Relaxed structures: FeTe

Biaxial strain was applied to FeTe in the (001) plane. Positive strain is tensile. The atoms and the rest of the lattice relaxed, so that the only stress is the imposed one.

FeTe (Cmme), -2.4% biaxial strain in the (001) plane, spin-polarized, relaxed in rev-vdW-DF2 (VASP):
{"group": "Cmme", "cell": {"a": 5.061, "b": 5.235, "c": 6.409}, "sites": [["Fe", "4a", 0.25, 0, 0], ["Te", "4g", 0, 0.25, 0.726]]}

FeTe (Cmme), -1.2% biaxial strain in the (001) plane, spin-polarized, relaxed in rev-vdW-DF2 (VASP):
{"group": "Cmme", "cell": {"a": 5.123, "b": 5.299, "c": 6.337}, "sites": [["Fe", "4a", 0.25, 0, 0], ["Te", "4g", 0, 0.25, 0.7263]]}

FeTe (Cmme), +1.2% biaxial strain in the (001) plane, spin-polarized, relaxed in rev-vdW-DF2 (VASP):
{"group": "Cmme", "cell": {"a": 5.247, "b": 5.428, "c": 6.223}, "sites": [["Fe", "4a", 0.25, 0, 0], ["Te", "4g", 0, 0.25, 0.728]]}

FeTe (Cmme), +2.4% biaxial strain in the (001) plane, spin-polarized, relaxed in rev-vdW-DF2 (VASP):
{"group": "Cmme", "cell": {"a": 5.31, "b": 5.492, "c": 6.171}, "sites": [["Fe", "4a", 0.25, 0, 0], ["Te", "4g", 0, 0.25, 0.7288]]}

FeTe (Cmme), +2.4% biaxial strain in the (001) plane, other dimensions held, spin-polarized, relaxed in rev-vdW-DF2 (VASP):
{"group": "Cmme", "cell": {"a": 5.31, "b": 5.492, "c": 6.278}, "sites": [["Fe", "4a", 0.25, 0, 0], ["Te", "4g", 0, 0.25, 0.7325]]}
